Crystal record: Tm3Ni7B2 (P63/mmc)

The starting structure is Materials Project mp-1005955.

Method
VASP relaxed the atoms and the lattice in PBE, with PBE PAW potentials (B, Ni_pv, Tm_3), a 520 eV cutoff, Gaussian smearing of 0.1 eV and 6×6×2 k-points along the computed cell's own vectors. The spins are collinear and spin–orbit coupling is left out, so no moment has an orbital part. An atom's moment is the part within a sphere round it, so the atoms' moments needn't add up to the cell's.

Computing times, on virtual CPUs of a shared Intel Xeon server
Method | k-points | Work | Runs | Total CPU time
PBE (VASP) | 6×6×2 | 1 cell of 24 atoms, relaxed | 4 | 4.3 h
A total includes any relaxation, mostly from another method's geometry, and further runs for band edges, spin states, other properties or references, whose cells and meshes can differ.

The 4f electrons of Tm are frozen in the core, as in Tm³⁺, so no computed moment includes theirs. By Hund's rules the free ion has 7 μB, from spin and orbit together, and a crystal's field can lower that. The PBE formation energy is against the pure elements, each relaxed by the same method, and has no fitted corrections. In a test on known compounds, such values lay typically 0.05 eV per atom from measured enthalpies, and over 0.18 in one case of ten. It doesn't show whether the crystal is stable against other compounds.

Results
Net spin moment of the 24-atom cell, without the 4f electrons of Tm: PBE gives 0.00 μB
Formation energy: PBE gives −0.546 eV/atom
Volume: PBE gives 12.95 Å³ per atom

In PBE the state given has no atom with a moment of 0.1 μB or more, and no gap or one of under 0.1 eV. Its spins started with sizes of 1.5 μB on Ni. The crystal was first relaxed from a start with parallel spins, and two other patterns of signs were then tried at that geometry. Both ended with much the same moments as the first. An order that wasn't tried may lie lower. The relaxation kept the symmetry of the atoms and their starting spins. Any distortions of under 0.02 Å were then averaged out.

Structure
The crystal is hexagonal (P63/mmc). Its 24-atom cell in extended XYZ format, in Å:
24
Lattice="5.0221 0 0 -2.5111 4.3493 0 0 0 14.2279" pbc="T T T"
B 2.511 1.45 10.671
B 0 2.9 3.557
B 0 0 10.671
B 0 0 3.557
Ni 0 0 7.114
Ni 0 0 0
Ni 1.249 0.721 9.221
Ni 1.262 3.628 2.107
Ni 3.773 0.721 9.221
Ni 2.511 2.907 9.221
Ni 0 1.442 2.107
Ni -1.262 3.628 2.107
Ni 1.262 3.628 5.007
Ni 0 1.442 5.007
Ni -1.262 3.628 5.007
Ni 3.773 0.721 12.121
Ni 2.511 2.907 12.121
Ni 1.249 0.721 12.121
Tm 2.511 1.45 0.465
Tm 0 2.9 7.579
Tm 0 2.9 13.763
Tm 2.511 1.45 6.649
Tm 2.511 1.45 3.557
Tm 0 2.9 10.671

Spin moments in μB, without the 4f electrons of Tm, in the same order of atoms:
PBE: 0.00 0.00 0.00 0.00 0.00 0.00 0.00 0.00 0.00 0.00 0.00 0.00 0.00 0.00 0.00 0.00 0.00 0.00 0.00 0.00 0.00 0.00 0.00 0.00